Relaxed structures: Li2CdGeSe2Te2

In Li2CdGeSe2Te2, every Ge atom was replaced by Si or Sn. Each began in the structure of Li2CdGeSe2Te2, and the atoms and the lattice relaxed within its symmetry.

Li2CdGeSe2Te2 (C2), relaxed in r2SCAN (our DFT code):
{"group": "C2", "cell": {"a": 13.42, "b": 6.05, "c": 6.022, "beta": 115.21}, "sites": [["Cd", "2a", 0, 0.4972, 0], ["Ge", "2b", 0, 0.0216, 0.5], ["Li", "4c", 0.2492, 0.9923, 0.2924], ["Se", "4c", 0.1188, 0.2356, 0.3838], ["Te", "4c", 0.1338, 0.7767, 0.8563]]}

Li2CdGeSe2Te2 (C2), relaxed in AM05 (VASP):
{"group": "C2", "cell": {"a": 13.386, "b": 6.024, "c": 6.005, "beta": 114.95}, "sites": [["Cd", "2a", 0, 0.501, 0], ["Ge", "2b", 0, 0.0224, 0.5], ["Li", "4c", 0.2489, 0.9891, 0.2932], ["Se", "4c", 0.1184, 0.2371, 0.3797], ["Te", "4c", 0.1346, 0.7761, 0.8555]]}

Li2CdGeSe2Te2 (C2), relaxed in TPSS (VASP):
{"group": "C2", "cell": {"a": 13.445, "b": 6.098, "c": 6.078, "beta": 115.31}, "sites": [["Cd", "2a", 0, 0.4995, 0], ["Ge", "2b", 0, 0.0214, 0.5], ["Li", "4c", 0.249, 0.9906, 0.2932], ["Se", "4c", 0.1198, 0.2364, 0.3828], ["Te", "4c", 0.1353, 0.7765, 0.8568]]}

Li2CdGeSe2Te2 (C2), relaxed in HSE06 (VASP):
{"group": "C2", "cell": {"a": 13.417, "b": 6.043, "c": 6.025, "beta": 115.24}, "sites": [["Cd", "2a", 0, 0.4962, 0], ["Ge", "2b", 0, 0.0208, 0.5], ["Li", "4c", 0.2493, 0.9932, 0.2915], ["Se", "4c", 0.1189, 0.235, 0.3852], ["Te", "4c", 0.1334, 0.7772, 0.8562]]}

Li2CdSiSe2Te2 (C2), relaxed in r2SCAN (our DFT code):
{"group": "C2", "cell": {"a": 13.333, "b": 6.003, "c": 5.956, "beta": 114.89}, "sites": [["Cd", "2a", 0, 0.4984, 0], ["Li", "4c", 0.2492, 0.9905, 0.2915], ["Se", "4c", 0.1156, 0.2295, 0.3869], ["Si", "2b", 0, 0.0237, 0.5], ["Te", "4c", 0.131, 0.783, 0.8473]]}

Li2CdSiSe2Te2 (C2), relaxed in AM05 (VASP):
{"group": "C2", "cell": {"a": 13.33, "b": 5.972, "c": 5.931, "beta": 114.54}, "sites": [["Cd", "2a", 0, 0.5021, 0], ["Li", "4c", 0.2489, 0.9873, 0.2925], ["Se", "4c", 0.1151, 0.2308, 0.383], ["Si", "2b", 0, 0.0242, 0.5], ["Te", "4c", 0.1316, 0.7826, 0.8462]]}

Li2CdSnSe2Te2 (C2), relaxed in PBEsol (our DFT code):
{"group": "C2", "cell": {"a": 13.57, "b": 6.114, "c": 6.094, "beta": 115.66}, "sites": [["Cd", "2a", 0, 0.498, 0], ["Li", "4c", 0.2494, 0.9952, 0.2926], ["Se", "4c", 0.1251, 0.2492, 0.3752], ["Sn", "2b", 0, 0.0198, 0.5], ["Te", "4c", 0.1398, 0.7606, 0.8776]]}

Li2CdSnSe2Te2 (C2), relaxed in AM05 (VASP):
{"group": "C2", "cell": {"a": 13.726, "b": 6.144, "c": 6.129, "beta": 115.56}, "sites": [["Cd", "2a", 0, 0.4961, 0], ["Li", "4c", 0.2495, 0.997, 0.2918], ["Se", "4c", 0.1238, 0.2483, 0.3763], ["Sn", "2b", 0, 0.0189, 0.5], ["Te", "4c", 0.1377, 0.7612, 0.8764]]}

Li2CdSnSe2Te2 (C2), relaxed in TPSS (VASP):
{"group": "C2", "cell": {"a": 13.792, "b": 6.209, "c": 6.19, "beta": 115.74}, "sites": [["Cd", "2a", 0, 0.4951, 0], ["Li", "4c", 0.2496, 0.9976, 0.2918], ["Se", "4c", 0.1247, 0.2471, 0.3792], ["Sn", "2b", 0, 0.0187, 0.5], ["Te", "4c", 0.138, 0.7624, 0.8763]]}

Li2CdSnSe2Te2 (C2), relaxed in HSE06 (VASP):
{"group": "C2", "cell": {"a": 13.76, "b": 6.154, "c": 6.144, "beta": 115.67}, "sites": [["Cd", "2a", 0, 0.493, 0], ["Li", "4c", 0.2497, 0.9991, 0.2905], ["Se", "4c", 0.124, 0.2463, 0.3804], ["Sn", "2b", 0, 0.0182, 0.5], ["Te", "4c", 0.1367, 0.763, 0.8755]]}

Li2CdSnSe2Te2 (C2), held on the lattice of Li2CdGeSe2Te2, relaxed in r2SCAN (our DFT code):
{"group": "C2", "cell": {"a": 13.418, "b": 6.05, "c": 6.023, "beta": 115.23}, "sites": [["Cd", "2a", 0, 0.4963, 0], ["Li", "4c", 0.2494, 0.9946, 0.2921], ["Se", "4c", 0.1266, 0.2492, 0.3776], ["Sn", "2b", 0, 0.0195, 0.5], ["Te", "4c", 0.1404, 0.7622, 0.8776]]}

Li2CdSnSe2Te2 (C2), held on the lattice of Li2CdGeSe2Te2, relaxed in PBEsol (our DFT code):
{"group": "C2", "cell": {"a": 13.231, "b": 5.993, "c": 5.974, "beta": 114.98}, "sites": [["Cd", "2a", 0, 0.5071, 0], ["Li", "4c", 0.2483, 0.9853, 0.2941], ["Se", "4c", 0.127, 0.2517, 0.3683], ["Sn", "2b", 0, 0.024, 0.5], ["Te", "4c", 0.144, 0.7614, 0.8744]]}

Li2CdSnSe2Te2 (C2), held on the lattice of Li2CdGeSe2Te2, relaxed in AM05 (VASP):
{"group": "C2", "cell": {"a": 13.381, "b": 6.027, "c": 6.003, "beta": 114.92}, "sites": [["Cd", "2a", 0, 0.5023, 0], ["Li", "4c", 0.249, 0.9898, 0.2935], ["Se", "4c", 0.126, 0.2506, 0.3718], ["Sn", "2b", 0, 0.0212, 0.5], ["Te", "4c", 0.1417, 0.7618, 0.8756]]}

Li2CdSnSe2Te2 (C2), held on the lattice of Li2CdGeSe2Te2, relaxed in HSE06 (VASP):
{"group": "C2", "cell": {"a": 13.418, "b": 6.041, "c": 6.025, "beta": 115.24}, "sites": [["Cd", "2a", 0, 0.4959, 0], ["Li", "4c", 0.2494, 0.9952, 0.2916], ["Se", "4c", 0.1265, 0.2484, 0.3789], ["Sn", "2b", 0, 0.0187, 0.5], ["Te", "4c", 0.1403, 0.7631, 0.8771]]}
